Computed properties of NaLaZr2O6 (Cmmm)

NaLaZr2O6 was modelled from NaLaHf2O6 (Cmmm; itself made from SrHfO3 by substitution) by replacing Hf by Zr.

Method
Structure relaxed by PBE in our DFT code. Also run on that structure: the hybrid HSEsol (VASP). Relaxed separately: the machine-learned potential MACE-MPA-0.

Computing times, on virtual CPUs of a shared Intel Xeon (Granite Rapids) server
Method | k-points | One run
PBE (our DFT code) | 4×4×6 | 25 s on 1 CPU
r2SCAN (our DFT code) | 4×4×6 | 31 s on 1 CPU
HSEsol (VASP) | 2×2×3 | not given
MACE-MPA-0 | n/a | under 1 s on 1 CPU
One run is the wall time to compute the 10-atom cell from scratch, at fixed geometry with those k-points, plus any analysis of its bands, orbitals and charges, which differs between methods.

A machine-learned potential finds that this structure, once disturbed, distorts and gains at least 55 meV per atom. The HSEsol k-mesh misses a band edge, which was reached by a step of 0.23 eV along the PBE bands.

Structure
The crystal is orthorhombic (Cmmm). Its primitive cell in fractional coordinates:
a, b, c = 5.768, 5.768, 4.165 Å; α, β, γ = 90°, 90°, 90.61°
O 0.8233 0.1767 0.5
O 0.2967 0.2967 0.5
O 0 0.5 0
O 0.5 0 0
O 0.7033 0.7033 0.5
O 0.1767 0.8233 0.5
Na 0.5 0.5 0
La 0 0 0
Zr 0 0.5 0.5
Zr 0.5 0 0.5

Na has 8 O at 2.66 to 2.88 Å; La has 4 O at 2.54 Å; Zr has 6 O at 2.08 to 2.12 Å.

Properties
Band gap (eV): PBE gives 2.67, HSEsol gives 4.03
Formation energy (eV/atom): PBE gives −3.132, MACE-MPA-0 gives −3.244
Volume per atom (Å³): PBE gives 13.86, MACE-MPA-0 gives 13.94
Bulk modulus (GPa): PBE gives 145, MACE-MPA-0 gives 149
Shear modulus (GPa): PBE gives 87, MACE-MPA-0 gives 82
Debye temperature from elasticity (K): PBE gives 558, MACE-MPA-0 gives 543

In PBE the gap is indirect; the valence edge is mainly O p.

Stability
At 0 K, PBE finds it unstable, with imaginary vibration at the zone centre (down to 122i cm⁻¹).